Computed properties of Ir6TaGeSi (P-6)

This crystal was built from Pt6Ge2Si (P-6; itself made from Pt2Ge by substitution) by replacing 50% of the Ge by Ta in an ordered pattern, then replacing Pt by Ir.

The geometry is from PBEsol (Quantum ESPRESSO, 50 Ry cutoff) under symmetry constraints. Values from the machine-learned potential MACE-MPA-0 and PW91 (VASP) follow a separate relaxation.

Computing times, on virtual CPUs of a shared server
Method | k-points | One run
PBEsol (Quantum ESPRESSO) | 5×5×9 | 77 s on 6 CPUs
PW91 (VASP) | 5×5×9 | not given
r2SCAN (VASP) | 5×5×9 | not given
MACE-MPA-0 | n/a | under 1 s on 1 CPU
One run is the wall time to compute the 9-atom cell from scratch, at fixed geometry with those k-points, plus any analysis of its bands, orbitals and charges, which differs between methods.

The cell's proportions changed by 25% as it relaxed. A machine-learned potential finds that this structure, once disturbed, distorts and gains at least 27 meV per atom. The density of states is a broadened average over interpolated bands, and can be 20% or more from the value at the Fermi level itself.

The crystal is hexagonal (P-6). Its primitive cell in POSCAR format:
Ir6TaGeSi
1.0
7.2904 0 0
-3.6452 6.3137 0
0 0 2.7822
Si Ta Ge Ir
1 1 1 6
Direct
0.6667 0.3333 0
0.3333 0.6667 0
0 0 0.5
0.6273 0.0132 0.5
0.386 0.3727 0.5
0.9868 0.614 0.5
0.0021 0.2907 0
0.7093 0.7113 0
0.2887 0.9979 0

Formation energy (eV/atom): PBEsol gives −0.244, MACE-MPA-0 gives −0.213, PW91 gives −0.214
Volume per atom (Å³): PBEsol gives 14.23, MACE-MPA-0 gives 14.48, PW91 gives 14.88
Bulk modulus (GPa): MACE-MPA-0 gives 298
Density of states at E_F (states/eV per atom): PBEsol gives 0.67, PW91 gives 0.71

It has no band gap in PBEsol, and the states at the Fermi level are mainly Ir d.

At 0 K, MACE-MPA-0 finds no imaginary vibration in a supercell of 36 atoms.